NbAgIrCu (Pmmm)

NbAgIrCu was derived from NbRuIrCu (Pmmm) by replacing Ru by Ag.

How was it computed?
VASP relaxed the cell in r2SCAN, with PBE PAW potentials (Cu, Nb_sv, Ag, Ir), a 500 eV cutoff, Gaussian smearing of 0.1 eV. That geometry also served for RPA@r2SCAN (VASP). A copy was also relaxed with PBEsol (VASP).

Computing times, on virtual CPUs of a shared Intel Xeon server
Method | k-points | One run
r2SCAN (VASP) | 10×10×9 | not given
r2SCAN (GPAW) | 10×10×9 | 89 s on 8 CPUs
PBEsol (VASP) | 10×10×9 | not given
mBEEF (VASP) | 10×10×9 | not given
RPA@r2SCAN (VASP) | n/a | not given
One run is the wall time to compute the 4-atom cell from scratch, at fixed geometry with those k-points, plus any analysis of its bands, orbitals and charges, which differs between methods. The RPA's time for a cell covers about twenty starts of its program, on the primitive cell and several k-meshes, which count as one run.

The cell's proportions changed by 29% as it relaxed. A machine-learned potential finds that this structure, once disturbed, distorts and gains at least 46 meV per atom. The RPA's numerical error is about 5 meV per atom in a crystal with a clear gap and 15 in one without, or at times three times that, so it doesn't resolve smaller differences. The density of states is a broadened average over interpolated bands, and can be 20% or more from the value at the Fermi level itself.

Where are the atoms?
data_NbAgIrCu
_symmetry_space_group_name_H-M 'Pmmm'
_symmetry_Int_Tables_number 47
_cell_length_a 3.513
_cell_length_b 3.877
_cell_length_c 4.517
_cell_angle_alpha 90
_cell_angle_beta 90
_cell_angle_gamma 90
loop_
_atom_site_label
_atom_site_fract_x
_atom_site_fract_y
_atom_site_fract_z
Cu1 0.5 0 0.5
Nb1 0 0 0
Ag1 0 0.5 0.5
Ir1 0.5 0.5 0

What is known of its stability?
At 0 K, the machine-learned potential PET-MAD-S 1.6 finds it unstable, with imaginary vibration in a supercell of 32 atoms (down to 72i cm⁻¹). In r2SCAN it is unstable against its elements.

What does the calculation predict?
Formation energy (eV/atom): r2SCAN gives 0.080, PBEsol gives 0.094, RPA@r2SCAN gives 0.111
Volume per atom (Å³): r2SCAN gives 15.38, PBEsol gives 15.02
Density of states within 0.4 eV of E_F (states/eV per atom): r2SCAN gives 0.76, PBEsol gives 0.82

It has no band gap in r2SCAN.